Relaxed structures: In3GaAlSb5

The Ga and In atoms of In3GaAlSb5 were arranged in different patterns on the sites that they share. All patterns used one cell of 20 atoms with 8 of these sites, and the atoms and the lattice relaxed.

In3GaAlSb5 (P1), Cm order with 37% unlike pairs, relaxed in PBE (VASP):
20
Lattice="-7.5872 2.2838 -0.0022 0 9.135 0.0018 -2.0727 -2.2856 -9.7753" pbc="T T T"
In -2.052 2.286 -9.678
In -2.052 6.853 -9.677
Sb -8.857 2.284 -8.151
Sb -8.857 6.852 -8.15
Ga -6.17 2.281 -7.794
Ga -6.17 6.848 -7.793
Sb -5.435 -0.004 -6.471
Sb -5.435 4.564 -6.471
Al -2.776 -0.003 -5.895
Al -2.776 4.565 -5.894
Sb -2.167 2.28 -4.525
Sb -2.167 6.848 -4.524
In -6.932 4.568 -4.016
In -6.932 9.136 -4.015
Sb -6.268 2.284 -2.45
Sb -6.268 6.851 -2.449
In -3.464 2.284 -1.962
In -3.464 6.851 -1.961
Sb -2.799 4.567 -0.384
Sb -2.799 9.135 -0.383

In3GaAlSb5 (P1), Cm order with 42% unlike pairs, relaxed in PBE (VASP):
20
Lattice="-7.5996 2.2826 0.0003 -0.0002 9.1296 0.0024 -2.0729 -2.2849 -9.7626" pbc="T T T"
In -2.111 2.283 -9.718
In -2.112 6.848 -9.717
Sb -9.037 2.282 -8.141
Sb -9.037 6.846 -8.139
In -6.188 2.281 -7.865
In -6.188 6.846 -7.864
Sb -5.41 -0.003 -6.343
Sb -5.41 4.562 -6.341
Al -2.771 -0.002 -5.792
Al -2.771 4.563 -5.79
Sb -2.153 2.28 -4.409
Sb -2.153 6.845 -4.407
In -6.915 4.565 -3.904
In -6.916 9.129 -3.903
Sb -6.125 2.281 -2.387
Sb -6.125 6.846 -2.385
Ga -3.451 2.282 -2.027
Ga -3.451 6.847 -2.026
Sb -2.818 4.563 -0.661
Sb -2.818 9.128 -0.66

In3GaAlSb5 (P1), P1 order with 40% unlike pairs, relaxed in PBE (VASP):
20
Lattice="-7.5866 2.2784 0.0021 0.0107 9.1489 0.0034 -2.0709 -2.2932 -9.7588" pbc="T T T"
In -2.089 2.316 -9.743
In -2.086 6.824 -9.733
Sb -9.038 2.266 -8.189
Sb -8.986 6.851 -8.14
In -6.189 2.275 -7.789
In -6.163 6.86 -7.776
Sb -5.362 4.565 -6.306
Sb -5.449 -0.012 -6.212
Al -2.756 -0.036 -5.81
Al -2.721 4.6 -5.8
Sb -2.089 2.28 -4.535
Sb -2.034 6.853 -4.383
In -6.888 4.589 -3.905
Ga -6.914 9.12 -3.908
Sb -6.276 2.181 -2.494
Sb -6.133 6.947 -2.459
In -3.468 2.268 -2.042
Ga -3.444 6.88 -2.029
Sb -2.823 4.653 -0.594
Sb -2.798 9.062 -0.564
